Relaxed structures: LiZnPS4

In LiZnPS4, every S atom was replaced by Se or Te. Each began in the structure of LiZnPS4, and the atoms and the lattice relaxed within its symmetry.

LiZnPS4 (I-4), relaxed in PBEsol (GPAW):
{"group": "I-4", "cell": {"a": 5.743, "c": 8.876}, "sites": [["Li", "2b", 0, 0, 0.5], ["P", "2c", 0, 0.5, 0.25], ["S", "8g", 0.2124, 0.7281, 0.1356], ["Zn", "2a", 0, 0, 0]]}

LiZnPSe4 (I-4), held on the lattice of LiZnPS4, relaxed in PBEsol (GPAW):
{"group": "I-4", "cell": {"a": 5.743, "c": 8.876}, "sites": [["Li", "2b", 0, 0, 0.5], ["P", "2c", 0, 0.5, 0.25], ["Se", "8g", 0.2427, 0.7473, 0.1427], ["Zn", "2a", 0, 0, 0]]}
